Computed properties of Au6Ag2Zn3 (C2/m)

The starting structure is a calculated one from the Alexandria database (agm005627162).

Structure relaxed by r2SCAN in our DFT code. Relaxed separately: rVV10+SOC (our DFT code) and the machine-learned potential PET-OMat-S.

Computing times, on virtual CPUs of a shared AMD EPYC server
Method | k-points | One run
r2SCAN (our DFT code) | 10×10×3 | 2.4 min on 1 CPU
r2SCAN (VASP) | 10×10×3 | not given
rVV10+SOC (our DFT code) | 10×10×3 | 67 s on 4 CPUs
r2SCAN+D4+SOC (our DFT code) | 10×10×3 | 67 s on 6 CPUs
HSE06 (our DFT code) | 10×10×3 | 64 s on 12 CPUs
HSE03 (our DFT code) | 10×10×3 | 63 s on 12 CPUs
PET-OMat-S | n/a | under 1 s on 1 CPU
One run is the wall time to compute the 11-atom cell from scratch, at fixed geometry with those k-points, plus any analysis of its bands, orbitals and charges, which differs between methods.

The density of states is a broadened average over interpolated bands, and can be 20% or more from the value at the Fermi level itself.

data_Au6Ag2Zn3
_symmetry_space_group_name_H-M 'C2/m'
_symmetry_Int_Tables_number 12
_cell_length_a 9.712
_cell_length_b 3.588
_cell_length_c 10.867
_cell_angle_alpha 90
_cell_angle_beta 106.5
_cell_angle_gamma 90
loop_
_atom_site_label
_atom_site_fract_x
_atom_site_fract_y
_atom_site_fract_z
Zn1 0 0 0
Zn2 0.086 0 0.637
Ag1 0.1943 0 0.2785
Au1 0.7069 0 0.0837
Au2 0.3724 0 0.5422
Au3 0.4528 0 0.187

At 0 K, PET-OMat-S finds a vibration that is very soft or unstable.

Formation energy (eV/atom): r2SCAN gives −0.139, rVV10+SOC gives −0.122, PET-OMat-S gives −0.151
Volume per atom (Å³): r2SCAN gives 16.51, rVV10+SOC gives 17.33, PET-OMat-S gives 17.05
Bulk modulus (GPa): PET-OMat-S gives 111
Density of states within 0.4 eV of E_F (states/eV per atom): r2SCAN gives 0.25, rVV10+SOC gives 0.28

It has no band gap in r2SCAN. It has none in HSE06 or HSE03 either.